Orthorhombic Li4GeS4 from first principles

This crystal was built from Li4GeO4 (Cmcm) by replacing O by S.

We optimised the atoms and lattice with plane-wave PBE in VASP, keeping the symmetry. We then ran the hybrid HSE06@PBE (GPAW) and rSCAN (VASP) on the result. For comparison we relaxed it with the machine-learned potential SevenNet-0+D3(BJ).

Computing times, on virtual CPUs of a shared server
Method | k-points | One run
PBE (VASP) | 4×4×3 | not given
rSCAN (VASP) | 4×4×3 | not given
HSE06@PBE (GPAW) | 2×2×2 | 2.1 min on 4 CPUs
SevenNet-0+D3(BJ) | n/a | under 1 s on 1 CPU
One run is the wall time to compute the 18-atom cell from scratch, at fixed geometry with those k-points, plus any analysis of its bands, orbitals and charges, which differs between methods.

The formation energy's elemental references include the S8 molecule.

Orthorhombic, Cmcm (No. 63), with a = 9.622 Å, b = 9.157 Å, c = 7.764 Å
Li 8g (0.348, 0.232, 1/4), 8e (0.166, 0, 0)
S 8g (0.198, 0.467, 1/4), 8f (0, 0.202, 0.010)
Ge 4c (0, 0.339, 1/4)

Li has 4 S at 2.36 to 2.60 Å; Ge has 4 S at 2.23 to 2.25 Å.

Property | Method and value
Band gap (eV) | PBE gives 2.06, HSE06@PBE gives 3.03, rSCAN gives 2.37
Formation energy (eV/atom) | PBE gives −1.048, SevenNet-0+D3(BJ) gives −1.153
Volume per atom (Å³) | PBE gives 19.00, SevenNet-0+D3(BJ) gives 17.88
Mean static permittivity | PBE gives 8.6
Bulk modulus (GPa) | SevenNet-0+D3(BJ) gives 39
Harmonic-mean electron mass (m_e) | rSCAN gives 0.663
Mean electronic permittivity | PBE gives 4.43

In PBE the gap is indirect; the valence edge is mainly S p; the conduction edge is mainly S p and Ge s.

At 0 K, PBE finds no imaginary vibration at the zone centre.